Relaxed structures: ThPd3

One point defect at a time was put into ThPd3: Pd vacancy (site 1 of 2); H interstitial. The perfect cell has 32 atoms. Its lattice was held, and the atoms relaxed.

ThPd3 (P63/mmc), relaxed in r2SCAN:
{"group": "P6_3/mmc", "cell": {"a": 5.878, "c": 9.898}, "sites": [["Pd", "6g", 0, 0.5, 0], ["Pd", "6h", 0.1744, 0.3489, 0.75], ["Th", "2a", 0, 0, 0], ["Th", "2c", "1/3", "2/3", 0.25]]}

ThPd3 (P63/mmc), relaxed in PBEsol:
{"group": "P6_3/mmc", "cell": {"a": 5.83, "c": 9.765}, "sites": [["Pd", "6g", 0, 0.5, 0], ["Pd", "6h", 0.1744, 0.3487, 0.25], ["Th", "2a", 0, 0, 0], ["Th", "2d", "1/3", "2/3", 0.75]]}

A neutral Pd vacancy (site 1 of 2) in ThPd3 (P63/mmc), 32-atom cell, relaxed in r2SCAN:
{"group": "Amm2", "cell": {"a": 19.796, "b": 5.878, "c": 10.181}, "sites": [["Pd", "2a", 0, 0, 0.825], ["Pd", "4c", 0.1257, 0, 0.4988], ["Pd", "4c", 0.2515, 0, 0.1707], ["Pd", "4c", 0.3775, 0, 0.502], ["Pd", "4d", 0, 0.2387, 0.5862], ["Pd", "4e", 0.5, 0.2298, 0.5995], ["Pd", "8f", 0.1257, 0.2497, 0.2489], ["Pd", "8f", 0.2517, 0.2385, 0.4116], ["Pd", "8f", 0.3756, 0.2477, 0.251], ["Th", "2a", 0, 0, 0.3324], ["Th", "2b", 0.5, 0, 0.3352], ["Th", "4c", 0.1257, 0, 0.9988], ["Th", "4c", 0.2506, 0, 0.6655], ["Th", "4c", 0.379, 0, 0.9963]]}

A neutral Pd vacancy (site 1 of 2) in ThPd3 (P63/mmc), 32-atom cell, relaxed in PBEsol:
{"group": "Amm2", "cell": {"a": 19.53, "b": 5.83, "c": 10.097}, "sites": [["Pd", "2a", 0, 0, 0.825], ["Pd", "4c", 0.1257, 0, 0.4987], ["Pd", "4c", 0.2515, 0, 0.1705], ["Pd", "4c", 0.3772, 0, 0.502], ["Pd", "4d", 0, 0.2388, 0.5861], ["Pd", "4e", 0.5, 0.2296, 0.6006], ["Pd", "8f", 0.1257, 0.2497, 0.2489], ["Pd", "8f", 0.2517, 0.2387, 0.4117], ["Pd", "8f", 0.3754, 0.2474, 0.2506], ["Th", "2a", 0, 0, 0.3323], ["Th", "2b", 0.5, 0, 0.3362], ["Th", "4c", 0.1258, 0, 0.9987], ["Th", "4c", 0.2505, 0, 0.6656], ["Th", "4c", 0.3795, 0, 0.9959]]}

A neutral H interstitial in ThPd3 (P63/mmc), 32-atom cell, relaxed in r2SCAN:
{"group": "P-6m2", "cell": {"a": 5.878, "c": 19.796}, "sites": [["H", "1a", 0, 0, 0], ["Pd", "3j", 0.3572, 0.1786, 0], ["Pd", "3k", 0.3494, 0.1747, 0.5], ["Pd", "6n", 0.001, 0.5005, 0.1257], ["Pd", "6n", 0.1748, 0.3496, 0.251], ["Pd", "6n", 0.5, 0, 0.3753], ["Th", "1c", "1/3", "2/3", 0], ["Th", "1d", "1/3", "2/3", 0.5], ["Th", "2g", 0, 0, 0.1293], ["Th", "2g", 0, 0, 0.3759], ["Th", "2i", "2/3", "1/3", 0.2509]]}

A neutral H interstitial in ThPd3 (P63/mmc), 32-atom cell, relaxed in PBEsol:
{"group": "P-6m2", "cell": {"a": 5.83, "c": 19.53}, "sites": [["H", "1a", 0, 0, 0], ["Pd", "3j", 0.3572, 0.1786, 0], ["Pd", "3k", 0.3492, 0.1746, 0.5], ["Pd", "6n", 0.001, 0.5005, 0.126], ["Pd", "6n", 0.1746, 0.3493, 0.2512], ["Pd", "6n", 0.5, 0.0001, 0.3754], ["Th", "1c", "1/3", "2/3", 0], ["Th", "1d", "1/3", "2/3", 0.5], ["Th", "2g", 0, 0, 0.1291], ["Th", "2g", 0, 0, 0.3759], ["Th", "2i", "2/3", "1/3", 0.2509]]}
